Relaxed structures: La2AuZnSi2

In La2AuZnSi2, every La atom was replaced by Sc, Y, Ce or Nd. Each began in the structure of La2AuZnSi2, and the atoms and the lattice relaxed within its symmetry.

La2AuZnSi2 (P-6m2), relaxed in PBEsol (our DFT code):
{"group": "P-6m2", "cell": {"a": 4.25, "c": 8.578}, "sites": [["Au", "1c", "1/3", "2/3", 0], ["La", "2g", 0, 0, 0.2471], ["Si", "1d", "1/3", "2/3", 0.5], ["Si", "1e", "2/3", "1/3", 0], ["Zn", "1f", "2/3", "1/3", 0.5]]}

La2AuZnSi2 (P-6m2), relaxed in LDA (Quantum ESPRESSO):
{"group": "P-6m2", "cell": {"a": 4.213, "c": 8.517}, "sites": [["Au", "1c", "1/3", "2/3", 0], ["La", "2g", 0, 0, 0.2474], ["Si", "1d", "1/3", "2/3", 0.5], ["Si", "1e", "2/3", "1/3", 0], ["Zn", "1f", "2/3", "1/3", 0.5]]}

La2AuZnSi2 (P-6m2), relaxed in HSEsol (our DFT code):
{"group": "P-6m2", "cell": {"a": 4.275, "c": 8.54}, "sites": [["Au", "1c", "1/3", "2/3", 0], ["La", "2g", 0, 0, 0.2441], ["Si", "1d", "1/3", "2/3", 0.5], ["Si", "1e", "2/3", "1/3", 0], ["Zn", "1f", "2/3", "1/3", 0.5]]}

La2AuZnSi2 (P-6m2), relaxed in HSE06 (our DFT code):
{"group": "P-6m2", "cell": {"a": 4.308, "c": 8.625}, "sites": [["Au", "1c", "1/3", "2/3", 0], ["La", "2g", 0, 0, 0.2437], ["Si", "1d", "1/3", "2/3", 0.5], ["Si", "1e", "2/3", "1/3", 0], ["Zn", "1f", "2/3", "1/3", 0.5]]}

La2AuZnSi2 (P-6m2), relaxed in vdW-DF-C09 (SIESTA):
{"group": "P-6m2", "cell": {"a": 4.289, "c": 8.48}, "sites": [["Au", "1c", "1/3", "2/3", 0], ["La", "2g", 0, 0, 0.2468], ["Si", "1d", "1/3", "2/3", 0.5], ["Si", "1e", "2/3", "1/3", 0], ["Zn", "1f", "2/3", "1/3", 0.5]]}

Sc2AuZnSi2 (P-6m2), unstable to distortion according to a learned potential, relaxed in r2SCAN (our DFT code):
{"group": "P-6m2", "cell": {"a": 4.188, "c": 6.877}, "sites": [["Au", "1c", "1/3", "2/3", 0], ["Sc", "2g", 0, 0, 0.2502], ["Si", "1d", "1/3", "2/3", 0.5], ["Si", "1e", "2/3", "1/3", 0], ["Zn", "1f", "2/3", "1/3", 0.5]]}

Sc2AuZnSi2 (P-6m2), unstable to distortion according to a learned potential, relaxed in HSEsol (our DFT code):
{"group": "P-6m2", "cell": {"a": 4.192, "c": 6.655}, "sites": [["Au", "1c", "1/3", "2/3", 0], ["Sc", "2g", 0, 0, 0.2496], ["Si", "1d", "1/3", "2/3", 0.5], ["Si", "1e", "2/3", "1/3", 0], ["Zn", "1f", "2/3", "1/3", 0.5]]}

Sc2AuZnSi2 (P-6m2), unstable to distortion according to a learned potential, relaxed in HSE06 (our DFT code) (doubtful: it relaxed to a cell whose proportions differ from the given one's by over 8%):
{"group": "P-6m2", "cell": {"a": 4.16, "c": 7.078}, "sites": [["Au", "1c", "1/3", "2/3", 0], ["Sc", "2g", 0, 0, 0.2479], ["Si", "1d", "1/3", "2/3", 0.5], ["Si", "1e", "2/3", "1/3", 0], ["Zn", "1f", "2/3", "1/3", 0.5]]}

Y2AuZnSi2 (P-6m2), relaxed in LDA (Quantum ESPRESSO):
{"group": "P-6m2", "cell": {"a": 4.12, "c": 7.82}, "sites": [["Au", "1c", "1/3", "2/3", 0], ["Si", "1d", "1/3", "2/3", 0.5], ["Si", "1e", "2/3", "1/3", 0], ["Y", "2g", 0, 0, 0.249], ["Zn", "1f", "2/3", "1/3", 0.5]]}

Y2AuZnSi2 (P-6m2), relaxed in r2SCAN (our DFT code):
{"group": "P-6m2", "cell": {"a": 4.165, "c": 8.119}, "sites": [["Au", "1c", "1/3", "2/3", 0], ["Si", "1d", "1/3", "2/3", 0.5], ["Si", "1e", "2/3", "1/3", 0], ["Y", "2g", 0, 0, 0.2474], ["Zn", "1f", "2/3", "1/3", 0.5]]}

Y2AuZnSi2 (P-6m2), relaxed in HSEsol (our DFT code):
{"group": "P-6m2", "cell": {"a": 4.181, "c": 7.815}, "sites": [["Au", "1c", "1/3", "2/3", 0], ["Si", "1d", "1/3", "2/3", 0.5], ["Si", "1e", "2/3", "1/3", 0], ["Y", "2g", 0, 0, 0.2455], ["Zn", "1f", "2/3", "1/3", 0.5]]}

Y2AuZnSi2 (P-6m2), relaxed in HSE06 (our DFT code):
{"group": "P-6m2", "cell": {"a": 4.208, "c": 7.926}, "sites": [["Au", "1c", "1/3", "2/3", 0], ["Si", "1d", "1/3", "2/3", 0.5], ["Si", "1e", "2/3", "1/3", 0], ["Y", "2g", 0, 0, 0.245], ["Zn", "1f", "2/3", "1/3", 0.5]]}

Y2AuZnSi2 (P-6m2), relaxed in vdW-DF-C09 (SIESTA):
{"group": "P-6m2", "cell": {"a": 4.224, "c": 7.629}, "sites": [["Au", "1c", "1/3", "2/3", 0], ["Si", "1d", "1/3", "2/3", 0.5], ["Si", "1e", "2/3", "1/3", 0], ["Y", "2g", 0, 0, 0.2482], ["Zn", "1f", "2/3", "1/3", 0.5]]}

Ce2AuZnSi2 (P-6m2), spin-polarized, relaxed in HSEsol (our DFT code) (doubtful):
{"group": "P-6m2", "cell": {"a": 4.266, "c": 8.321}, "sites": [["Au", "1c", "1/3", "2/3", 0], ["Ce", "2g", 0, 0, 0.2446], ["Si", "1d", "1/3", "2/3", 0.5], ["Si", "1e", "2/3", "1/3", 0], ["Zn", "1f", "2/3", "1/3", 0.5]]}

Ce2AuZnSi2 (P-6m2), spin-polarized, relaxed in HSE06 (our DFT code) (doubtful):
{"group": "P-6m2", "cell": {"a": 4.298, "c": 8.423}, "sites": [["Au", "1c", "1/3", "2/3", 0], ["Ce", "2g", 0, 0, 0.2441], ["Si", "1d", "1/3", "2/3", 0.5], ["Si", "1e", "2/3", "1/3", 0], ["Zn", "1f", "2/3", "1/3", 0.5]]}

Nd2AuZnSi2 (P-6m2), spin-polarized, relaxed in HSEsol (our DFT code):
{"group": "P-6m2", "cell": {"a": 4.278, "c": 8.414}, "sites": [["Au", "1c", "1/3", "2/3", 0], ["Nd", "2g", 0, 0, 0.2451], ["Si", "1d", "1/3", "2/3", 0.5], ["Si", "1e", "2/3", "1/3", 0], ["Zn", "1f", "2/3", "1/3", 0.5]]}

Nd2AuZnSi2 (P-6m2), spin-polarized, relaxed in HSE06 (our DFT code):
{"group": "P-6m2", "cell": {"a": 4.318, "c": 8.58}, "sites": [["Au", "1c", "1/3", "2/3", 0], ["Nd", "2g", 0, 0, 0.2446], ["Si", "1d", "1/3", "2/3", 0.5], ["Si", "1e", "2/3", "1/3", 0], ["Zn", "1f", "2/3", "1/3", 0.5]]}

Sc2AuZnSi2 (P-6m2), held on the lattice of La2AuZnSi2, relaxed in PBEsol (our DFT code):
{"group": "P-6m2", "cell": {"a": 4.25, "c": 8.578}, "sites": [["Au", "1c", "1/3", "2/3", 0], ["Sc", "2g", 0, 0, 0.2375], ["Si", "1d", "1/3", "2/3", 0.5], ["Si", "1e", "2/3", "1/3", 0], ["Zn", "1f", "2/3", "1/3", 0.5]]}

Sc2AuZnSi2 (P-6m2), held on the lattice of La2AuZnSi2, relaxed in r2SCAN (our DFT code):
{"group": "P-6m2", "cell": {"a": 4.276, "c": 8.781}, "sites": [["Au", "1c", "1/3", "2/3", 0], ["Sc", "2g", 0, 0, 0.2343], ["Si", "1d", "1/3", "2/3", 0.5], ["Si", "1e", "2/3", "1/3", 0], ["Zn", "1f", "2/3", "1/3", 0.5]]}

Sc2AuZnSi2 (P-6m2), held on the lattice of La2AuZnSi2, relaxed in HSEsol (our DFT code):
{"group": "P-6m2", "cell": {"a": 4.273, "c": 8.549}, "sites": [["Au", "1c", "1/3", "2/3", 0], ["Sc", "2g", 0, 0, 0.2312], ["Si", "1d", "1/3", "2/3", 0.5], ["Si", "1e", "2/3", "1/3", 0], ["Zn", "1f", "2/3", "1/3", 0.5]]}

Sc2AuZnSi2 (P-6m2), held on the lattice of La2AuZnSi2, relaxed in HSE06 (our DFT code):
{"group": "P-6m2", "cell": {"a": 4.308, "c": 8.625}, "sites": [["Au", "1c", "1/3", "2/3", 0], ["Sc", "2g", 0, 0, 0.2303], ["Si", "1d", "1/3", "2/3", 0.5], ["Si", "1e", "2/3", "1/3", 0], ["Zn", "1f", "2/3", "1/3", 0.5]]}
